Relaxed structures: Sc2SiO5

Biaxial strain was applied to Sc2SiO5 in the (001) plane. Positive strain is tensile. Indices refer to the conventional cell of the ordered crystal (C2/c). The atoms and the rest of the lattice relaxed, so that the only stress is the imposed one.

Sc2SiO5 (C2/c), relaxed in r2SCAN (VASP):
{"group": "C2/c", "cell": {"a": 13.708, "b": 6.438, "c": 9.984, "beta": 121.1}, "sites": [["O", "8f", 0.014, 0.4047, 0.393], ["O", "8f", 0.0818, 0.0272, 0.6345], ["O", "8f", 0.1291, 0.2949, 0.8536], ["O", "8f", 0.202, 0.3445, 0.1873], ["O", "8f", 0.2026, 0.0833, 0.4341], ["Sc", "8f", 0.0449, 0.2548, 0.9863], ["Sc", "8f", 0.1409, 0.3828, 0.3442], ["Si", "8f", 0.1814, 0.0973, 0.8089]]}

Sc2SiO5 (C2/c), relaxed in PBEsol (Quantum ESPRESSO):
{"group": "C2/c", "cell": {"a": 13.663, "b": 6.408, "c": 9.921, "beta": 121.09}, "sites": [["O", "8f", 0.0137, 0.4046, 0.3928], ["O", "8f", 0.0811, 0.0272, 0.6336], ["O", "8f", 0.1289, 0.297, 0.8546], ["O", "8f", 0.2009, 0.3428, 0.1873], ["O", "8f", 0.2028, 0.084, 0.436], ["Sc", "8f", 0.0445, 0.2553, 0.9859], ["Sc", "8f", 0.1402, 0.3816, 0.3439], ["Si", "8f", 0.1819, 0.0978, 0.8095]]}

Sc2SiO5 (C2/c), -0.75% biaxial strain in the (001) plane, relaxed in r2SCAN (VASP):
{"group": "C2/c", "cell": {"a": 13.604, "b": 6.39, "c": 10.04, "beta": 120.83}, "sites": [["O", "8f", 0.0133, 0.4066, 0.3921], ["O", "8f", 0.0805, 0.0274, 0.636], ["O", "8f", 0.1298, 0.2951, 0.8566], ["O", "8f", 0.2019, 0.0839, 0.4341], ["O", "8f", 0.2029, 0.3441, 0.1886], ["Sc", "8f", 0.0461, 0.2548, 0.9884], ["Sc", "8f", 0.1412, 0.3833, 0.3439], ["Si", "8f", 0.1804, 0.0968, 0.809]]}

Sc2SiO5 (C2/c), -0.75% biaxial strain in the (001) plane, relaxed in PBEsol (Quantum ESPRESSO):
{"group": "C2/c", "cell": {"a": 13.56, "b": 6.36, "c": 9.979, "beta": 120.82}, "sites": [["O", "8f", 0.013, 0.4066, 0.3919], ["O", "8f", 0.0797, 0.0274, 0.6351], ["O", "8f", 0.1296, 0.2972, 0.8577], ["O", "8f", 0.2019, 0.3424, 0.1887], ["O", "8f", 0.202, 0.0846, 0.436], ["Sc", "8f", 0.0458, 0.2553, 0.9881], ["Sc", "8f", 0.1405, 0.3821, 0.3437], ["Si", "8f", 0.1808, 0.0972, 0.8097]]}

Sc2SiO5 (C2/c), +0.75% biaxial strain in the (001) plane, relaxed in r2SCAN (VASP):
{"group": "C2/c", "cell": {"a": 13.81, "b": 6.487, "c": 9.921, "beta": 121.39}, "sites": [["O", "8f", 0.0147, 0.4025, 0.894], ["O", "8f", 0.0834, 0.0265, 0.1327], ["O", "8f", 0.128, 0.2947, 0.3496], ["O", "8f", 0.2009, 0.3446, 0.6857], ["O", "8f", 0.2033, 0.0826, 0.9342], ["Sc", "8f", 0.0432, 0.2545, 0.4835], ["Sc", "8f", 0.1406, 0.3821, 0.8441], ["Si", "8f", 0.1824, 0.0977, 0.3085]]}

Sc2SiO5 (C2/c), +0.75% biaxial strain in the (001) plane, relaxed in PBEsol (Quantum ESPRESSO):
{"group": "C2/c", "cell": {"a": 13.765, "b": 6.456, "c": 9.856, "beta": 121.4}, "sites": [["O", "8f", 0.0146, 0.4023, 0.894], ["O", "8f", 0.0828, 0.0265, 0.1317], ["O", "8f", 0.1277, 0.2968, 0.3502], ["O", "8f", 0.1997, 0.3431, 0.6855], ["O", "8f", 0.2035, 0.0832, 0.9361], ["Sc", "8f", 0.0427, 0.2552, 0.4828], ["Sc", "8f", 0.1399, 0.3809, 0.8439], ["Si", "8f", 0.183, 0.0982, 0.3091]]}

Sc2SiO5 (C2/c), +1.5% biaxial strain in the (001) plane, relaxed in r2SCAN (VASP):
{"group": "C2/c", "cell": {"a": 13.912, "b": 6.535, "c": 9.848, "beta": 121.77}, "sites": [["O", "8f", 0.0159, 0.4001, 0.3955], ["O", "8f", 0.0853, 0.0249, 0.6303], ["O", "8f", 0.1262, 0.2943, 0.8435], ["O", "8f", 0.1995, 0.3447, 0.1833], ["O", "8f", 0.2041, 0.0815, 0.4346], ["Sc", "8f", 0.0408, 0.2546, 0.9793], ["Sc", "8f", 0.1401, 0.381, 0.3436], ["Si", "8f", 0.1836, 0.0978, 0.8079]]}

Sc2SiO5 (C2/c), +1.5% biaxial strain in the (001) plane, relaxed in PBEsol (Quantum ESPRESSO):
{"group": "C2/c", "cell": {"a": 13.868, "b": 6.504, "c": 9.774, "beta": 121.79}, "sites": [["O", "8f", 0.0159, 0.3994, 0.3957], ["O", "8f", 0.0851, 0.0247, 0.6289], ["O", "8f", 0.1253, 0.2965, 0.8428], ["O", "8f", 0.198, 0.3433, 0.1826], ["O", "8f", 0.2044, 0.0819, 0.4366], ["Sc", "8f", 0.0399, 0.2552, 0.9779], ["Sc", "8f", 0.1393, 0.3796, 0.3432], ["Si", "8f", 0.1842, 0.0983, 0.8083]]}

Sc2SiO5 (C2/c), +1.5% biaxial strain in the (001) plane, other dimensions held, relaxed in r2SCAN (VASP):
{"group": "C2/c", "cell": {"a": 13.912, "b": 6.535, "c": 10.026, "beta": 121.47}, "sites": [["O", "8f", 0.0138, 0.4034, 0.3925], ["O", "8f", 0.0829, 0.0311, 0.633], ["O", "8f", 0.1303, 0.2931, 0.8544], ["O", "8f", 0.2018, 0.3446, 0.1873], ["O", "8f", 0.2042, 0.0846, 0.4311], ["Sc", "8f", 0.0449, 0.2543, 0.9877], ["Sc", "8f", 0.1411, 0.3846, 0.3457], ["Si", "8f", 0.1823, 0.0985, 0.8084]]}

Sc2SiO5 (C2/c), +1.5% biaxial strain in the (001) plane, other dimensions held, relaxed in PBEsol (Quantum ESPRESSO):
{"group": "C2/c", "cell": {"a": 13.868, "b": 6.504, "c": 9.962, "beta": 121.46}, "sites": [["O", "8f", 0.0136, 0.403, 0.3924], ["O", "8f", 0.0823, 0.0314, 0.6319], ["O", "8f", 0.13, 0.2953, 0.8554], ["O", "8f", 0.2007, 0.343, 0.1873], ["O", "8f", 0.2045, 0.0854, 0.4328], ["Sc", "8f", 0.0446, 0.2547, 0.9874], ["Sc", "8f", 0.1404, 0.3835, 0.3455], ["Si", "8f", 0.1828, 0.0992, 0.809]]}
